Trigonal Al3Ga2N3Sb2 from first principles

This crystal was built from Ga5As3Sb2 (R3m; itself made from GaAs by substitution) by replacing 60% of the Ga by Al in an ordered pattern, then replacing As by N.

Method
The geometry is from PBE (our DFT code, 420 eV cutoff) under symmetry constraints. Values from the machine-learned potential SevenNet-l3i5 follow a separate relaxation.

Computing times, on virtual CPUs of a shared Intel Xeon (Granite Rapids) server
Method | k-points | One run
PBE (our DFT code) | 8×8×8 | 2.9 min on 1 CPU
HSEsol (our DFT code) | 4×4×4 | 6.7 min on 1 CPU
SevenNet-l3i5 | n/a | under 1 s on 1 CPU
One run is the wall time to compute the 10-atom cell from scratch, at fixed geometry with those k-points, plus any analysis of its bands, orbitals and charges, which differs between methods.

An atom moved by 1.5 Å as the cell relaxed, so its bonds may not be those that it was built with. The cell's proportions changed by 57% as it relaxed. A machine-learned potential finds that this structure, once disturbed, distorts and gains at least 32 meV per atom.

Properties
Method | Formation energy (eV/atom) | Volume per atom (Å³)
PBE | −0.393 | 17.21
SevenNet-l3i5 | −0.360 | 16.96

It has no band gap in PBE. Local-orbital LDA in the program CP2K disagrees on the formation energy, giving −0.611 eV/atom.

Stability
At 0 K, SevenNet-l3i5 finds a vibration that is very soft or unstable.

Structure
The crystal is trigonal (R3m). Its primitive cell in POSCAR format:
Al3Ga2N3Sb2
1.0
1.5686 0.9056 20.1934
-1.5686 0.9056 20.1934
0 -1.8112 20.1934
Al Ga N Sb
3 2 3 2
Direct
0.0049 0.0049 0.0049
0.5714 0.5714 0.5714
0.8186 0.8186 0.8186
0.1949 0.1949 0.1949
0.3816 0.3816 0.3816
0.5396 0.5396 0.5396
0.1621 0.1621 0.1621
0.3463 0.3463 0.3463
0.9576 0.9576 0.9576
0.773 0.773 0.773